Relaxed structures: SnGe9

In SnGe9, every Sn atom was replaced by Si or Pb. Each began in the structure of SnGe9, and the atoms and the lattice relaxed within its symmetry.

SnGe9 (I-4m2), relaxed in optPBE-vdW (VASP):
{"group": "I-4m2", "cell": {"a": 4.15, "c": 29.396}, "sites": [["Ge", "2a", 0, 0, 0], ["Ge", "4e", 0, 0, 0.1942], ["Ge", "4e", 0, 0, 0.4028], ["Ge", "4f", 0, 0.5, 0.0486], ["Ge", "4f", 0, 0.5, 0.6458], ["Sn", "2c", 0, 0.5, 0.25]]}

SnGe9 (I-4m2), relaxed in vdW-DF-cx (VASP):
{"group": "I-4m2", "cell": {"a": 4.117, "c": 29.139}, "sites": [["Ge", "2a", 0, 0, 0], ["Ge", "4e", 0, 0, 0.1944], ["Ge", "4e", 0, 0, 0.4027], ["Ge", "4f", 0, 0.5, 0.0486], ["Ge", "4f", 0, 0.5, 0.646], ["Sn", "2c", 0, 0.5, 0.25]]}

SnGe9 (I-4m2), relaxed in r2SCAN+rVV10 (our DFT code):
{"group": "I-4m2", "cell": {"a": 4.062, "c": 28.76}, "sites": [["Ge", "2a", 0, 0, 0], ["Ge", "4e", 0, 0, 0.1941], ["Ge", "4e", 0, 0, 0.4028], ["Ge", "4f", 0, 0.5, 0.0486], ["Ge", "4f", 0, 0.5, 0.6458], ["Sn", "2c", 0, 0.5, 0.25]]}

SnGe9 (I-4m2), relaxed in HISS (our DFT code):
{"group": "I-4m2", "cell": {"a": 4.05, "c": 28.701}, "sites": [["Ge", "2a", 0, 0, 0], ["Ge", "4e", 0, 0, 0.1943], ["Ge", "4e", 0, 0, 0.4027], ["Ge", "4f", 0, 0.5, 0.0486], ["Ge", "4f", 0, 0.5, 0.6459], ["Sn", "2c", 0, 0.5, 0.25]]}

SnGe9 (I-4m2), relaxed in HSE06 (our DFT code):
{"group": "I-4m2", "cell": {"a": 4.082, "c": 28.912}, "sites": [["Ge", "2a", 0, 0, 0], ["Ge", "4e", 0, 0, 0.1943], ["Ge", "4e", 0, 0, 0.4027], ["Ge", "4f", 0, 0.5, 0.0486], ["Ge", "4f", 0, 0.5, 0.6459], ["Sn", "2c", 0, 0.5, 0.25]]}

SiGe9 (I-4m2), relaxed in optPBE-vdW (VASP):
{"group": "I-4m2", "cell": {"a": 4.062, "c": 28.685}, "sites": [["Ge", "2a", 0, 0, 0], ["Ge", "4e", 0, 0, 0.202], ["Ge", "4e", 0, 0, 0.3991], ["Ge", "4f", 0, 0.5, 0.0505], ["Ge", "4f", 0, 0.5, 0.6513], ["Si", "2c", 0, 0.5, 0.25]]}

SiGe9 (I-4m2), relaxed in vdW-DF-cx (VASP):
{"group": "I-4m2", "cell": {"a": 4.035, "c": 28.487}, "sites": [["Ge", "2a", 0, 0, 0], ["Ge", "4e", 0, 0, 0.202], ["Ge", "4e", 0, 0, 0.399], ["Ge", "4f", 0, 0.5, 0.0505], ["Ge", "4f", 0, 0.5, 0.6514], ["Si", "2c", 0, 0.5, 0.25]]}

SiGe9 (I-4m2), relaxed in r2SCAN+rVV10 (our DFT code):
{"group": "I-4m2", "cell": {"a": 3.982, "c": 28.127}, "sites": [["Ge", "2a", 0, 0, 0], ["Ge", "4e", 0, 0, 0.2017], ["Ge", "4e", 0, 0, 0.3992], ["Ge", "4f", 0, 0.5, 0.0504], ["Ge", "4f", 0, 0.5, 0.6511], ["Si", "2c", 0, 0.5, 0.25]]}

SiGe9 (I-4m2), relaxed in HISS (our DFT code):
{"group": "I-4m2", "cell": {"a": 3.973, "c": 28.072}, "sites": [["Ge", "2a", 0, 0, 0], ["Ge", "4e", 0, 0, 0.2016], ["Ge", "4e", 0, 0, 0.3993], ["Ge", "4f", 0, 0.5, 0.0504], ["Ge", "4f", 0, 0.5, 0.6511], ["Si", "2c", 0, 0.5, 0.25]]}

PbGe9 (I-4m2), relaxed in optPBE-vdW (VASP):
{"group": "I-4m2", "cell": {"a": 4.169, "c": 29.867}, "sites": [["Ge", "2a", 0, 0, 0], ["Ge", "4e", 0, 0, 0.191], ["Ge", "4e", 0, 0, 0.4046], ["Ge", "4f", 0, 0.5, 0.0478], ["Ge", "4f", 0, 0.5, 0.6436], ["Pb", "2c", 0, 0.5, 0.25]]}

PbGe9 (I-4m2), relaxed in vdW-DF-cx (VASP):
{"group": "I-4m2", "cell": {"a": 4.134, "c": 29.567}, "sites": [["Ge", "2a", 0, 0, 0], ["Ge", "4e", 0, 0, 0.1914], ["Ge", "4e", 0, 0, 0.4043], ["Ge", "4f", 0, 0.5, 0.0479], ["Ge", "4f", 0, 0.5, 0.6438], ["Pb", "2c", 0, 0.5, 0.25]]}

PbGe9 (I-4m2), relaxed in r2SCAN+rVV10 (our DFT code):
{"group": "I-4m2", "cell": {"a": 4.079, "c": 29.087}, "sites": [["Ge", "2a", 0, 0, 0], ["Ge", "4e", 0, 0, 0.1915], ["Ge", "4e", 0, 0, 0.4042], ["Ge", "4f", 0, 0.5, 0.0479], ["Ge", "4f", 0, 0.5, 0.644], ["Pb", "2c", 0, 0.5, 0.25]]}

PbGe9 (I-4m2), relaxed in HISS (our DFT code):
{"group": "I-4m2", "cell": {"a": 4.068, "c": 28.94}, "sites": [["Ge", "2a", 0, 0, 0], ["Ge", "4e", 0, 0, 0.1921], ["Ge", "4e", 0, 0, 0.4038], ["Ge", "4f", 0, 0.5, 0.0481], ["Ge", "4f", 0, 0.5, 0.6444], ["Pb", "2c", 0, 0.5, 0.25]]}

PbGe9 (I-4m2), relaxed in HSE06 (our DFT code):
{"group": "I-4m2", "cell": {"a": 4.102, "c": 29.178}, "sites": [["Ge", "2a", 0, 0, 0], ["Ge", "4e", 0, 0, 0.192], ["Ge", "4e", 0, 0, 0.4039], ["Ge", "4f", 0, 0.5, 0.048], ["Ge", "4f", 0, 0.5, 0.6443], ["Pb", "2c", 0, 0.5, 0.25]]}
